Relaxed structures: In4Ga4As5Sb3

The amount of Pb in In4Ga4As5Sb3 was varied, by putting it in place of one In atom (next to 3 As and 1 Sb) in cells of 32 and 16 atoms. In each cell the atoms and the lattice relaxed.

In4Ga4As5Sb3 (Amm2), relaxed in PBEsol (our DFT code):
{"group": "Amm2", "cell": {"a": 4.264, "b": 8.56, "c": 24.172}, "sites": [["As", "2a", 0, 0, 0.0514], ["As", "2a", 0, 0, 0.3125], ["As", "2a", 0, 0, 0.5555], ["As", "4e", 0.5, 0.2454, 0.4446], ["Ga", "2b", 0.5, 0, 0.257], ["Ga", "2b", 0.5, 0, 0.5008], ["Ga", "2b", 0.5, 0, 0.7492], ["Ga", "2b", 0.5, 0, 0.9968], ["In", "4d", 0, 0.239, 0.3806], ["In", "4d", 0, 0.2457, 0.1169], ["Sb", "2a", 0, 0, 0.8123], ["Sb", "4e", 0.5, 0.2441, 0.1902]]}

In4Ga4As5Sb3 (Amm2), relaxed in SOGGA11 (VASP):
{"group": "Amm2", "cell": {"a": 4.292, "b": 8.626, "c": 24.253}, "sites": [["As", "2a", 0, 0, 0.0485], ["As", "2a", 0, 0, 0.3122], ["As", "2a", 0, 0, 0.5553], ["As", "4e", 0.5, 0.2438, 0.446], ["Ga", "2b", 0.5, 0, 0.2586], ["Ga", "2b", 0.5, 0, 0.5019], ["Ga", "2b", 0.5, 0, 0.7485], ["Ga", "2b", 0.5, 0, 0.9953], ["In", "4d", 0, 0.2373, 0.3814], ["In", "4d", 0, 0.2428, 0.1157], ["Sb", "2a", 0, 0, 0.8122], ["Sb", "4e", 0.5, 0.2415, 0.1906]]}

In4Ga4As5Sb3 (Amm2), relaxed in r2SCAN+rVV10 (our DFT code):
{"group": "Amm2", "cell": {"a": 4.257, "b": 8.546, "c": 24.191}, "sites": [["As", "2a", 0, 0, 0.0512], ["As", "2a", 0, 0, 0.3125], ["As", "2a", 0, 0, 0.5554], ["As", "4e", 0.5, 0.2452, 0.4447], ["Ga", "2b", 0.5, 0, 0.257], ["Ga", "2b", 0.5, 0, 0.5009], ["Ga", "2b", 0.5, 0, 0.7492], ["Ga", "2b", 0.5, 0, 0.9967], ["In", "4d", 0, 0.2389, 0.3806], ["In", "4d", 0, 0.2456, 0.1168], ["Sb", "2a", 0, 0, 0.8123], ["Sb", "4e", 0.5, 0.2441, 0.1902]]}

In4Ga4As5Sb3 (Amm2), relaxed in HSE06 (our DFT code):
{"group": "Amm2", "cell": {"a": 4.286, "b": 8.559, "c": 24.255}, "sites": [["As", "2a", 0, 0, 0.0517], ["As", "2a", 0, 0, 0.3124], ["As", "2a", 0, 0, 0.5555], ["As", "4e", 0.5, 0.2454, 0.4442], ["Ga", "2b", 0.5, 0, 0.2564], ["Ga", "2b", 0.5, 0, 0.5009], ["Ga", "2b", 0.5, 0, 0.7497], ["Ga", "2b", 0.5, 0, 0.9971], ["In", "4d", 0, 0.2395, 0.3805], ["In", "4d", 0, 0.246, 0.1175], ["Sb", "2a", 0, 0, 0.8121], ["Sb", "4e", 0.5, 0.2447, 0.1898]]}

In4Ga4As5Sb3 (Amm2), relaxed in LDA (CP2K):
{"group": "Amm2", "cell": {"a": 4.234, "b": 8.497, "c": 23.991}, "sites": [["As", "2a", 0, 0, 0.0515], ["As", "2a", 0, 0, 0.3123], ["As", "2a", 0, 0, 0.5556], ["As", "4e", 0.5, 0.2454, 0.4445], ["Ga", "2b", 0.5, 0, 0.2566], ["Ga", "2b", 0.5, 0, 0.5009], ["Ga", "2b", 0.5, 0, 0.7493], ["Ga", "2b", 0.5, 0, 0.9968], ["In", "4d", 0, 0.2392, 0.3804], ["In", "4d", 0, 0.2457, 0.1172], ["Sb", "2a", 0, 0, 0.8123], ["Sb", "4e", 0.5, 0.2444, 0.1902]]}

Pb substituting for In (next to 3 As and 1 Sb) in In4Ga4As5Sb3 (Amm2), 12.5% Pb, relaxed in r2SCAN (our DFT code):
32
Lattice="8.6212 0 0 0 -8.5993 -0.0068 -4.3106 4.29 -12.1954" pbc="T T T"
Ga -2.165 -0.029 -12.154
Ga 2.165 -0.029 -12.154
As 0 -4.301 -10.96
As 4.311 -4.293 -10.916
As 0 -0.016 -10.86
As 4.311 -0.018 -10.829
In 0 2.176 -9.376
In 0 -2.197 -9.346
In 4.311 -2.188 -9.313
In 4.311 2.174 -9.337
Sb -2.147 -2.212 -7.56
Sb 2.147 -2.212 -7.56
Sb -2.139 2.188 -7.59
Sb 2.139 2.188 -7.59
Ga -2.122 -0.004 -6.141
Ga 2.122 -0.004 -6.141
Ga 2.132 -4.325 -5.953
Ga 6.49 -4.325 -5.953
Sb 4.311 0.094 -4.669
As 4.311 -4.389 -4.648
As 0 -4.313 -4.58
Sb 0 0.004 -4.578
In 0 -6.357 -2.913
In 4.311 -6.357 -2.879
In 0 -2.249 -2.932
Pb 4.311 -2.23 -2.919
As 2.144 -6.409 -1.357
As 6.477 -6.409 -1.357
As 2.07 -2.181 -1.288
As 6.551 -2.181 -1.288
Ga 2.141 -8.573 -0.049
Ga 6.481 -8.573 -0.049

Pb substituting for In (next to 3 As and 1 Sb) in In4Ga4As5Sb3 (Amm2), 12.5% Pb, relaxed in PBEsol (our DFT code):
32
Lattice="8.5945 0 0 0 -8.583 -0.0041 -4.2973 4.2857 -12.1207" pbc="T T T"
Ga -2.152 -0.027 -12.077
Ga 2.152 -0.027 -12.077
As 0 -4.292 -10.888
As 4.297 -4.293 -10.855
As 0 -0.012 -10.781
As 4.297 -0.006 -10.767
In 0 -2.193 -9.285
In 4.297 -2.183 -9.274
In 0 2.179 -9.312
In 4.297 2.174 -9.277
Sb -2.147 -2.212 -7.519
Sb 2.147 -2.212 -7.519
Sb -2.134 2.19 -7.536
Sb 2.134 2.19 -7.536
Ga -2.111 -0.008 -6.108
Ga 2.111 -0.008 -6.108
Ga 2.126 -4.31 -5.907
Ga 6.468 -4.31 -5.907
As 4.297 -4.375 -4.606
Sb 4.297 0.112 -4.643
As 0 -4.302 -4.55
Sb 0 0.004 -4.545
In 0 -6.342 -2.894
In 0 -2.245 -2.911
Pb 4.297 -2.209 -2.914
In 4.297 -6.339 -2.845
As 2.134 -6.4 -1.343
As 6.46 -6.4 -1.343
As 2.076 -2.18 -1.284
As 6.518 -2.18 -1.284
Ga 2.139 -8.561 -0.052
Ga 6.456 -8.561 -0.052

Pb substituting for In (next to 3 As and 1 Sb) in In4Ga4As5Sb3 (Amm2), 12.5% Pb, relaxed in SOGGA11 (VASP) (doubtful: this method may have relaxed the cell to another structure than the given one):
32
Lattice="8.5848 0 0 0 -8.5549 0.0217 -4.2924 4.3082 -12.1706" pbc="T T T"
Ga -2.13 0.059 -12.101
Ga 2.13 0.059 -12.101
As 0 -4.003 -10.98
As 4.292 -4.393 -10.909
As 0 -0.086 -10.779
As 4.292 0.217 -10.822
In 0 2.301 -9.659
In 4.292 -2.112 -9.568
In 4.292 2.244 -9.063
In 0 -2.138 -9.027
Sb -1.922 2.164 -7.594
Sb 1.922 2.164 -7.594
Sb -2.351 -2.273 -7.485
Sb 2.351 -2.273 -7.485
Ga -2.112 -0.02 -6.126
Ga 2.112 -0.02 -6.126
Ga 2.138 -4.386 -5.851
Ga 6.447 -4.386 -5.851
Sb 4.292 0.67 -4.725
As 4.292 -4.765 -4.572
As 0 -4.078 -4.563
Sb 0 -0.144 -4.523
Pb 4.292 -2.116 -3.495
In 0 -6.265 -3.106
In 0 -2.247 -2.594
In 4.292 -6.29 -2.318
As 2.356 -2.199 -1.382
As 6.229 -2.199 -1.382
As 1.923 -6.385 -1.23
As 6.662 -6.385 -1.23
Ga 2.13 -0.054 -0.081
Ga 6.455 -0.054 -0.081

Pb substituting for In (next to 3 As and 1 Sb) in In4Ga4As5Sb3 (Amm2), 12.5% Pb, relaxed in r2SCAN+rVV10 (our DFT code):
32
Lattice="8.5831 0 0 0 -8.5611 -0.0067 -4.2916 4.2711 -12.1337" pbc="T T T"
Ga -2.155 -0.028 -12.09
Ga 2.155 -0.028 -12.09
As 0 -4.282 -10.911
As 4.292 -4.274 -10.867
As 0 -0.016 -10.804
As 4.292 -0.017 -10.774
In 0 -2.19 -9.3
In 4.292 -2.18 -9.268
In 0 2.17 -9.33
In 4.292 2.167 -9.292
Sb -2.13 2.181 -7.551
Sb 2.13 2.181 -7.551
Sb -2.138 -2.205 -7.522
Sb 2.138 -2.205 -7.522
Ga -2.112 -0.004 -6.112
Ga 2.112 -0.004 -6.112
Ga 2.123 -4.306 -5.918
Ga 6.461 -4.306 -5.918
As 4.292 -4.371 -4.624
As 0 -4.294 -4.559
Sb 0 0.005 -4.554
Sb 4.292 0.096 -4.645
In 0 -6.327 -2.896
In 4.292 -6.328 -2.86
In 0 -2.241 -2.918
Pb 4.292 -2.22 -2.905
As 2.134 -6.38 -1.348
As 6.449 -6.38 -1.348
As 2.061 -2.172 -1.28
As 6.522 -2.172 -1.28
Ga 2.132 -8.536 -0.053
Ga 6.452 -8.536 -0.053

Pb substituting for In (next to 3 As and 1 Sb) in In4Ga4As5Sb3 (Amm2), 12.5% Pb, relaxed in HSE06 (our DFT code):
32
Lattice="8.6092 0 0 0 -8.5936 -0.0136 -4.3046 4.2776 -12.2466" pbc="T T T"
Ga -2.168 -0.035 -12.214
Ga 2.168 -0.035 -12.214
As 0 -4.307 -10.998
As 4.305 -4.289 -10.946
As 0 -0.029 -10.908
As 4.305 -0.033 -10.863
In 0 -2.202 -9.383
In 0 2.159 -9.418
In 4.305 2.163 -9.375
In 4.305 -2.194 -9.335
Sb -2.139 -2.214 -7.594
Sb 2.139 -2.214 -7.594
Sb -2.132 2.177 -7.633
Sb 2.132 2.177 -7.633
Ga -2.121 -0.006 -6.166
Ga 2.121 -0.006 -6.166
Ga 2.127 -4.335 -5.992
Ga 6.482 -4.335 -5.992
As 4.305 -4.376 -4.673
Sb 4.305 0.077 -4.68
As 0 -4.316 -4.601
Sb 0 0.002 -4.598
In 0 -2.249 -2.951
In 0 -6.36 -2.936
In 4.305 -6.356 -2.918
Pb 4.305 -2.236 -2.928
As 2.144 -6.404 -1.38
As 6.465 -6.404 -1.38
As 2.065 -2.172 -1.304
As 6.545 -2.172 -1.304
Ga 2.133 -8.564 -0.05
Ga 6.476 -8.564 -0.05

Pb substituting for In (next to 3 As and 1 Sb) in In4Ga4As5Sb3 (Amm2), 12.5% Pb, relaxed in LDA (CP2K):
32
Lattice="8.5261 0 0 0 -8.5261 -0.0025 -4.263 4.2595 -12.0084" pbc="T T T"
Ga -2.127 -0.022 -11.971
Ga 2.127 -0.022 -11.971
As 0 -4.268 -10.77
As 4.263 -4.271 -10.766
As 0 -0.004 -10.67
As 4.263 0.005 -10.677
In 0 -2.174 -9.193
In 4.263 -2.167 -9.203
In 0 2.165 -9.196
In 4.263 2.163 -9.19
Sb -2.136 -2.19 -7.456
Sb 2.136 -2.19 -7.456
Sb -2.13 2.174 -7.451
Sb 2.13 2.174 -7.451
Ga -2.104 -0.013 -6.042
Ga 2.104 -0.013 -6.042
Ga 2.111 -4.269 -5.856
Ga 6.415 -4.269 -5.856
Sb 4.263 0.077 -4.57
As 0 -4.274 -4.511
As 4.263 -4.319 -4.544
Sb 0 0.006 -4.507
In 0 -6.301 -2.869
In 0 -2.227 -2.896
Pb 4.263 -2.203 -2.882
In 4.263 -6.299 -2.824
As 2.12 -6.357 -1.33
As 6.406 -6.357 -1.33
As 2.081 -2.167 -1.294
As 6.445 -2.167 -1.294
Ga 2.132 0.02 -0.054
Ga 6.394 0.02 -0.054

Pb substituting for In (next to 3 As and 1 Sb) in In4Ga4As5Sb3 (Amm2), 25% Pb, relaxed in r2SCAN (our DFT code):
16
Lattice="-4.3198 0 0 0 8.6319 0.033 0 4.2694 -12.2797" pbc="T T T"
Ga -2.16 8.57 -12.199
As 0 4.321 -10.982
As 0 8.567 -10.892
In 0 10.782 -9.436
In 0 6.408 -9.342
Sb -2.16 10.787 -7.677
Sb -2.16 6.385 -7.564
Ga -2.16 8.626 -6.176
Ga -2.16 4.209 -6.025
As 0 4.154 -4.681
Sb 0 8.74 -4.654
In 0 2.236 -2.872
Pb 0 6.361 -2.949
As -2.16 2.213 -1.339
As -2.16 6.474 -1.201
Ga -2.16 0.062 -0.004

Pb substituting for In (next to 3 As and 1 Sb) in In4Ga4As5Sb3 (Amm2), 25% Pb, relaxed in PBEsol (our DFT code):
16
Lattice="-4.3142 0 0 0 8.6058 0.022 0 4.2718 -12.1975" pbc="T T T"
Ga -2.157 8.552 -12.123
As 0 4.308 -10.918
As 0 8.561 -10.825
In 0 10.765 -9.368
In 0 6.397 -9.297
Sb -2.157 10.772 -7.618
Sb -2.157 6.363 -7.533
Ga -2.157 8.595 -6.152
Ga -2.157 4.219 -5.966
As 0 4.165 -4.64
Sb 0 8.722 -4.637
Pb 0 6.359 -2.939
In 0 2.239 -2.849
As -2.157 2.199 -1.331
As -2.157 6.446 -1.213
Ga -2.157 0.054 -0.007

Pb substituting for In (next to 3 As and 1 Sb) in In4Ga4As5Sb3 (Amm2), 25% Pb, relaxed in SOGGA11 (VASP):
16
Lattice="-4.3375 0 0 0 8.6781 0.0128 0 4.3205 -12.1805" pbc="T T T"
Ga -2.169 8.647 -12.097
As 0 4.367 -10.968
As 0 8.624 -10.828
In 0 10.882 -9.434
In 0 6.439 -9.284
Sb -2.169 10.891 -7.649
Sb -2.169 6.379 -7.468
Ga -2.169 8.698 -6.187
Ga -2.169 4.204 -5.9
Sb 0 8.9 -4.659
As 0 4.178 -4.611
Pb 0 6.459 -2.99
In 0 2.295 -2.758
As -2.169 2.207 -1.253
As -2.169 6.472 -1.226
Ga -2.169 8.688 -0.024

Pb substituting for In (next to 3 As and 1 Sb) in In4Ga4As5Sb3 (Amm2), 25% Pb, relaxed in r2SCAN+rVV10 (our DFT code):
16
Lattice="-4.3003 0 0 0 8.5914 0.0355 0 4.2455 -12.2194" pbc="T T T"
Ga -2.15 8.53 -12.135
As 0 4.3 -10.933
As 0 8.523 -10.837
In 0 10.73 -9.391
In 0 6.374 -9.294
Sb -2.15 10.735 -7.64
Sb -2.15 6.35 -7.522
Ga -2.15 8.583 -6.144
Ga -2.15 4.184 -5.992
As 0 4.127 -4.66
Sb 0 8.699 -4.627
In 0 2.223 -2.851
Pb 0 6.326 -2.936
As -2.15 2.206 -1.328
As -2.15 6.446 -1.193
Ga -2.15 0.064 -0.006

Pb substituting for In (next to 3 As and 1 Sb) in In4Ga4As5Sb3 (Amm2), 25% Pb, relaxed in HSE06 (our DFT code):
16
Lattice="-4.3145 0 0 0 8.622 0.0651 0 4.2189 -12.303" pbc="T T T"
Ga -2.157 4.304 -12.301
Ga -2.157 8.531 -12.214
As 0 4.294 -10.983
As 0 8.524 -10.891
In 0 10.731 -9.423
In 0 6.372 -9.336
Sb -2.157 10.731 -7.661
Sb -2.157 6.356 -7.564
Ga -2.157 4.166 -6.055
Ga -2.157 8.577 -6.144
As 0 4.14 -4.709
Sb 0 8.67 -4.615
In 0 2.211 -2.906
Pb 0 6.305 -2.909
As -2.157 2.227 -1.355
As -2.157 6.497 -1.173

Pb substituting for In (next to 3 As and 1 Sb) in In4Ga4As5Sb3 (Amm2), 25% Pb, relaxed in LDA (CP2K):
16
Lattice="-4.2832 0 0 0 8.5416 0.0189 0 4.2438 -12.0602" pbc="T T T"
Ga -2.142 8.495 -12
As 0 4.266 -10.799
As 0 8.514 -10.709
In 0 6.354 -9.207
In 0 10.69 -9.239
Sb -2.142 6.325 -7.463
Sb -2.142 10.693 -7.503
Ga -2.142 8.519 -6.068
Ga -2.142 4.215 -5.896
As 0 4.166 -4.575
Sb 0 8.623 -4.565
Pb 0 6.307 -2.902
In 0 2.22 -2.829
As -2.142 2.181 -1.323
As -2.142 6.395 -1.24
Ga -2.142 0.049 -0.021
